Computed properties of Fe2Co4ZnSi (P4/mmm)

This crystal was derived from FeCo2Ga (Fm-3m) by replacing Ga by Zn, then making a 1 + 1 superlattice of Zn and Si (001) planes.

How was it computed?
PBEsol: plane-wave DFT (VASP), gave the structure
HSE06: hybrid DFT (our DFT code), at the PBEsol geometry

Computing times, on virtual CPUs of a shared AMD EPYC server
Method | k-points | One run
PBEsol (VASP) | 10×10×7 | not given
r2SCAN-L (VASP) | 10×10×7 | not given
r2SCAN (our DFT code) | 10×10×7 | 73 s on 1 CPU
HSE06 (our DFT code) | 10×10×7 | 63 s on 16 CPUs
HISS (our DFT code) | 10×10×7 | 83 s on 16 CPUs
PBEsol+DMFT (w2dynamics) | 10×10×6 | not given
One run is the wall time to compute the 8-atom cell from scratch, at fixed geometry with those k-points, plus any analysis of its bands, orbitals and charges, which differs between methods. DMFT's k-points and times are for primitive cells, which can have fewer atoms, and one run covers its bands and all the iterations of its loop.

The anisotropy is the energy with the spins across an axis, as a mean over such directions, less that with them along it. Here that axis is the crystal's main axis of symmetry. It is the spin-orbit part alone, with no dipolar or shape energy, for a perfectly ordered crystal at 0 K, from the magnetic force theorem on a finer k-mesh than the one listed (in the first method, 16×16×12). In tests on 17 metals, PBEsol gave the measured sign for 16, but came within a factor of two for only 10. HSE06 tends to make a metal's bands too wide and its moments too large, so a GGA is often nearer to measurement. Bulk Fe2Co4ZnSi (1 + 1 superlattice) was computed with parallel spins. At its relaxed geometry under PBEsol, one antiparallel start ends about 90 meV per magnetic atom higher, and no other order was tried.

What does the calculation predict?
Formation energy (eV/atom): PBEsol gives −0.266
Spin moment per atom (μB): PBEsol gives 1.24, HSE06 gives 1.35
Volume per atom (Å³): PBEsol gives 10.84
Magnetocrystalline anisotropy (positive for an easy axis), in meV/atom: PBEsol gives −0.002

It has no band gap in PBEsol, and the states at the Fermi level are mainly Co d and Fe d. It has none in HSE06 or HISS either. Dynamical mean-field theory (PBEsol+DMFT in w2dynamics; U = 7.3 eV and J = 0.88 eV on Co d; U = 6.6 eV and J = 0.82 eV on Fe d) describes the paramagnet at 600 K. Such results depend on U and J. The paramagnet is a bad metal, in which d electrons of Fe scatter too strongly to form quasiparticles, so it has no mass enhancement. It has unscreened d moments of up to 2.5 μB.

What is known of its stability?
At 0 K, PBEsol in our DFT code finds no imaginary vibration at the zone centre.

Where are the atoms?
The crystal is tetragonal (P4/mmm). Its primitive cell in extended XYZ format, in Å:
8
Lattice="0 -3.9334 0 -3.9334 0 0 0 0 -5.6032" pbc="T T T"
Fe 0 0 0
Fe -1.967 -1.967 -2.802
Co -1.967 0 -4.252
Co 0 -1.967 -1.351
Co 0 -1.967 -4.252
Co -1.967 0 -1.351
Si -1.967 -1.967 0
Zn 0 0 -2.802